Relaxed structures from a DFT study of InGaZnO4 (R3m) with Sn on 4% of the Ga sites (4.9×10²⁰ cm⁻³); crystal with Ga and Zn in separate layers, periodic array of neutral dopants, at the undoped r2SCAN lattice

They can include metastable forms, forms that only their symmetry keeps from distorting, and reference structures, such as a clean host or a free molecule. Many lattices were held, and may come from another functional.

A doped cell (24 Ga, 25 In, 100 O, 1 Sn and 25 Zn atoms), relaxed in r2SCAN on the undoped crystal's lattice:
175
Lattice="0 -9.557 -8.5883 8.2766 -4.7785 8.5883 -8.2766 -4.7785 8.5883" pbc="T T T"
Sn -1.655 -10.513 -6.078
Ga 1.713 -10.525 -6.057
O 0.075 -9.513 -6.089
Ga 0.018 -7.59 -6.057
O -1.655 -10.513 -4.059
O 1.648 -10.511 -4.106
O -0.002 -7.653 -4.106
In 4.968 -12.421 -3.051
In 0.004 -3.823 -3.051
In -1.655 -12.453 -2.978
In -4.971 -12.427 -3.036
In 1.66 -12.427 -3.036
In 3.319 -9.556 -3.039
In -3.336 -9.543 -2.978
In 0.025 -9.543 -2.978
In -1.655 -6.685 -3.036
In 1.661 -6.683 -3.039
O -3.312 -11.469 -1.97
O 0.002 -11.469 -1.97
O 3.313 -11.468 -1.982
O -1.655 -8.6 -1.97
O 1.673 -8.591 -1.969
O 0.001 -5.733 -1.982
Zn -1.655 -2.934 -0.059
Zn -3.313 -11.47 0.003
Zn 0.003 -11.47 0.003
Zn 3.306 -11.46 -0.015
Zn -1.655 -8.598 0.003
Zn 1.661 -8.598 0
Zn 0.005 -5.743 -0.015
O -1.655 -12.427 0.549
O -3.313 -9.556 0.549
O 0.003 -9.556 0.549
O -4.972 -12.427 0.555
O 1.661 -12.427 0.555
O 4.967 -12.418 0.558
O 3.315 -9.555 0.552
O -1.655 -6.683 0.555
O 1.659 -6.687 0.552
O 0.006 -3.825 0.558
Ga -3.298 -15.296 2.523
Ga -0.013 -15.296 2.523
Ga 3.253 -15.303 2.531
O -4.944 -14.332 2.511
O -1.655 -14.333 2.503
O 1.633 -14.332 2.511
O 4.891 -14.292 2.5
Ga -4.959 -12.42 2.526
Ga -1.655 -12.423 2.524
Ga 1.648 -12.42 2.526
Ga 4.948 -12.369 2.531
O -6.607 -11.451 2.511
O -3.308 -11.467 2.501
O -0.003 -11.467 2.501
O 3.297 -11.451 2.511
O 6.621 -11.457 2.51
Ga -3.31 -9.557 2.524
Ga -0.001 -9.557 2.524
Ga -6.619 -9.544 2.523
Ga 3.308 -9.544 2.523
Ga 6.621 -9.541 2.522
O -4.964 -8.603 2.503
O -1.655 -8.605 2.501
O 1.653 -8.603 2.503
O 4.965 -8.597 2.508
Ga -4.976 -6.699 2.523
Ga -1.655 -6.698 2.526
Ga 1.666 -6.699 2.523
Ga 4.969 -6.688 2.518
O -3.319 -5.755 2.511
O 0.008 -5.755 2.511
O 3.314 -5.737 2.508
Ga -3.35 -3.866 2.531
Ga 0.039 -3.866 2.531
Ga 3.324 -3.831 2.522
O -1.655 -2.954 2.5
O 1.665 -2.873 2.51
O -3.307 -15.29 4.476
O -0.004 -15.29 4.476
O 3.318 -15.29 4.482
O -4.967 -12.424 4.476
O -1.655 -12.424 4.475
O 1.656 -12.424 4.476
O 4.968 -12.431 4.482
O -6.619 -9.554 4.476
O -3.311 -9.557 4.475
O 0 -9.557 4.475
O 3.308 -9.554 4.476
O 6.621 -9.558 4.475
O -4.967 -6.694 4.476
O -1.655 -6.689 4.476
O 1.656 -6.694 4.476
O 4.966 -6.69 4.473
O -3.305 -3.817 4.482
O -0.005 -3.817 4.482
O 3.31 -3.822 4.475
In -0.002 -17.199 5.537
In 1.647 -14.334 5.549
In -3.309 -11.468 5.548
In -0.002 -11.468 5.548
In 3.305 -11.462 5.549
In -1.655 -8.603 5.548
In 4.962 -8.601 5.537
In -6.619 -5.738 5.537
In -3.314 -5.742 5.549
In 0.003 -5.742 5.549
In 3.309 -5.738 5.537
In 6.621 -5.734 5.532
In -1.655 -14.334 5.552
In -4.964 -8.602 5.552
In 1.654 -8.602 5.552
O -1.655 -16.25 6.606
O 1.653 -16.247 6.606
O -3.309 -13.378 6.606
O -0.002 -13.378 6.606
O 3.293 -13.37 6.619
O -4.964 -10.512 6.606
O -1.655 -10.513 6.604
O 1.653 -10.512 6.606
O 4.965 -10.511 6.606
O -6.624 -7.644 6.606
O -3.31 -7.648 6.606
O -0.001 -7.648 6.606
O 3.313 -7.644 6.606
O 6.621 -7.647 6.591
O -4.967 -4.78 6.606
O -1.655 -4.799 6.619
O 1.656 -4.78 6.606
O 4.965 -4.778 6.591
Zn -8.218 -4.745 8.529
Zn 4.908 -4.745 8.529
Zn -1.655 -16.239 8.569
Zn 1.66 -16.238 8.573
Zn -3.309 -13.377 8.574
Zn -0.001 -13.377 8.574
Zn 3.305 -13.377 8.588
Zn -4.963 -10.513 8.574
Zn -1.655 -10.513 8.572
Zn 1.652 -10.513 8.574
Zn 4.961 -10.521 8.573
Zn -6.614 -7.65 8.569
Zn -3.309 -7.648 8.574
Zn -0.002 -7.648 8.574
Zn 3.303 -7.65 8.569
Zn -4.956 -4.779 8.573
Zn -1.655 -4.785 8.588
Zn 1.645 -4.779 8.573
O -0.001 -17.196 9.147
O -1.655 -14.333 9.14
O 1.651 -14.333 9.14
O -3.309 -11.468 9.137
O -0.002 -11.468 9.137
O 3.306 -11.465 9.14
O -4.964 -8.602 9.14
O -1.655 -8.603 9.137
O 1.653 -8.602 9.14
O 4.96 -8.603 9.147
O -6.617 -5.738 9.147
O -3.311 -5.739 9.14
O 0 -5.739 9.14
O 3.306 -5.738 9.147
O 6.621 -5.734 9.063
O 0.001 -13.375 11.096
Ga -0.003 -11.467 11.106
O -1.655 -10.513 11.094
O 1.652 -10.516 11.096
Ga -1.655 -8.605 11.106
Ga 1.642 -8.609 11.11
O 3.301 -7.651 11.099
O -3.306 -7.647 11.096
O -0.004 -7.647 11.096
O 0 -11.468 13.061
O -1.655 -8.602 13.061
O 1.656 -8.601 13.063
O 0.001 -9.556 15.179
